Relaxed structures: InGaPAs

One point defect at a time was put into strained InGaPAs: In-on-Ga antisite; P-on-As antisite; In vacancy. The perfect cell has 32 atoms. Its lattice was held, and the atoms relaxed.

A neutral In-on-Ga antisite in InGaPAs (C222), under -2.4% of biaxial strain in the (110) plane (on the ordered crystal's own axes), 32-atom cell, relaxed in PBE:
32
Lattice="0 5.6959 5.9664 0 -5.6959 5.9664 11.4645 5.6959 0" pbc="T T T"
P 11.445 5.681 0.014
Ga 4.43 1.424 1.455
Ga 6.989 4.272 1.492
P 5.65 2.91 2.913
As 3.115 -0.011 2.974
P 0.045 2.828 3.002
P 11.445 2.863 2.969
As 8.36 5.691 2.984
Ga 4.431 -1.457 4.481
In 1.549 1.424 4.475
In 7.025 1.424 4.475
Ga 4.431 4.305 4.469
In 9.999 4.312 4.471
Ga 7.011 7.12 4.475
As 3.044 -2.87 5.946
P 0.045 0.019 5.947
P 5.65 -0.062 6.037
As 3.115 2.859 5.976
As 8.467 2.918 6.043
P 5.735 5.697 5.96
As 8.36 8.549 5.966
In 10.001 7.129 7.414
In 1.489 -1.424 7.458
Ga 4.43 1.424 7.495
In 10.001 1.415 7.502
In 1.494 4.272 7.458
Ga 7.009 4.272 7.458
As 8.467 5.626 8.873
As 3.044 0.022 8.97
P 5.735 2.847 8.956
In 1.422 1.424 10.441
In 9.999 4.232 10.445

A neutral P-on-As antisite in InGaPAs (C222), under -2.4% of biaxial strain in the (110) plane (on the ordered crystal's own axes), 32-atom cell, relaxed in PBE:
32
Lattice="0 5.6959 5.9664 0 -5.6959 5.9664 11.4645 5.6959 0" pbc="T T T"
Ga 4.476 1.414 1.501
Ga 7.01 4.274 1.495
As 3.092 0 2.983
P 5.747 2.848 2.999
P 11.451 2.852 3.002
As 8.378 5.696 2.983
Ga 4.476 -1.414 4.465
In 1.466 1.413 4.466
Ga 7.048 1.458 4.512
In 9.932 4.241 4.508
Ga 4.448 4.267 4.479
Ga 7.01 7.118 4.471
As 3.121 -2.848 5.966
P 5.746 0.014 5.968
P 11.451 0.018 5.967
As 3.064 2.848 5.966
P 8.369 2.848 5.966
P 5.746 5.682 5.964
P 11.451 5.677 5.966
As 8.376 8.544 5.966
In 9.932 1.455 7.425
Ga 7.048 4.238 7.421
In 1.496 -1.431 7.453
Ga 4.448 1.429 7.454
In 1.466 4.282 7.467
In 9.979 7.116 7.464
As 3.09 0 8.95
P 5.747 2.848 8.933
P 11.451 2.844 8.931
As 8.368 5.696 8.95
In 1.496 1.431 10.446
In 9.979 4.276 10.436

A neutral In vacancy in InGaPAs (C222), under -2.4% of biaxial strain in the (110) plane (on the ordered crystal's own axes), 32-atom cell, relaxed in PBE:
31
Lattice="0 5.6959 5.9664 0 -5.6959 5.9664 11.4645 5.6959 0" pbc="T T T"
Ga 7.012 4.272 1.492
Ga 4.374 1.388 1.577
P 0.007 -2.818 2.969
P 5.742 2.836 2.99
As 8.364 5.714 2.99
P 0.22 2.653 3.131
As 2.87 0.25 3.21
Ga 4.371 -1.326 4.442
Ga 7.065 1.424 4.475
Ga 4.371 4.174 4.508
In 10.086 4.385 4.525
Ga 6.934 7.12 4.475
As 2.87 2.598 5.74
P 0.22 0.195 5.818
As 3.099 -2.819 5.988
P 5.742 0.012 5.959
As 8.432 2.881 5.975
P 0.007 5.666 5.98
P 5.651 5.668 5.989
As 8.364 8.525 5.959
Ga 4.374 1.46 7.373
In 10.07 7.067 7.389
In 1.362 -1.424 7.458
In 10.07 1.477 7.527
In 1.6 4.272 7.458
Ga 6.996 4.272 7.458
As 3.099 -0.029 8.928
P 5.651 2.876 8.927
As 8.432 5.662 8.941
In 1.475 1.424 10.441
In 10.086 4.159 10.391
